Tetragonal Sr3Co2O6 from first principles

Sr3Co2O6 was derived from Sr3Fe2O6 (I4/mmm) by replacing Fe by Co.

How was it computed?
We optimised the atoms and lattice with plane-wave r2SCAN in our DFT code, keeping the symmetry. We then ran the hybrid HSE06 (VASP) on the result.

Computing times, on virtual CPUs of a shared Intel Xeon server
Method | k-points | One run
r2SCAN (our DFT code) | 9×9×9 | 3.8 min on 1 CPU
r2SCAN+rVV10 (our DFT code) | 9×9×9 | 2.3 min on 1 CPU
HSE06 (VASP) | 5×5×5 | not given
PBEsol+DMFT (w2dynamics) | 10×10×10 | not given
One run is the wall time to compute the 11-atom cell from scratch, at fixed geometry with those k-points, plus any analysis of its bands, orbitals and charges, which differs between methods. DMFT's k-points and times are for primitive cells, which can have fewer atoms, and one run covers its bands and all the iterations of its loop.

A machine-learned potential finds that this structure, once disturbed, distorts and gains at least 11 meV per atom. r2SCAN tends to overstate a metal's moments. Bulk Sr3Co2O6 was computed with parallel spins. At its relaxed geometry under PBEsol, the lower of two antiparallel starts ends within 15 meV per magnetic atom, so the true order is left open. That test may not hold for r2SCAN, which finds much larger moments.

Where are the atoms?
data_Sr3Co2O6
_symmetry_space_group_name_H-M 'I4/mmm'
_symmetry_Int_Tables_number 139
_cell_length_a 3.788
_cell_length_b 3.788
_cell_length_c 20.23
_cell_angle_alpha 90
_cell_angle_beta 90
_cell_angle_gamma 90
loop_
_atom_site_label
_atom_site_fract_x
_atom_site_fract_y
_atom_site_fract_z
O1 0 0 0.3048
O2 0 0.5 0.0848
Co1 0 0 0.4032
Sr1 0 0 0
Sr2 0 0 0.1833

What is known of its stability?
At 0 K, r2SCAN finds it unstable, with imaginary vibration at the zone centre (down to 619i cm⁻¹), though PBEsol in our DFT code finds no imaginary vibration at the zone centre.

What does the calculation predict?
Method | Formation energy (eV/atom) | Spin moment per atom (μB) | Volume per atom (Å³)
r2SCAN | −2.229 | 0.58 | 13.20
HSE06 | n/a | 0.36 | n/a

It has no band gap in r2SCAN, and the states at the Fermi level are mainly Co d and O p. The hybrid HSE06 in our DFT code has no result, as its electronic state failed the program's own checks. Dynamical mean-field theory (PBEsol+DMFT in w2dynamics; U = 8.1 eV and J = 0.88 eV on Co d; a static U of 8 eV on O p) describes the paramagnet at 600 K. Such results depend on U and J, and a gap is typically 0.6 eV off. The paramagnet is an insulator, whose states are 49% Co d just below the gap and 86% just above. It has a gap of about 1.2 eV and unscreened d moments of up to 3.6 μB.

What has been measured?
A sample of this composition has been made, with a cell that fits R-3c (Wang et al., 2011).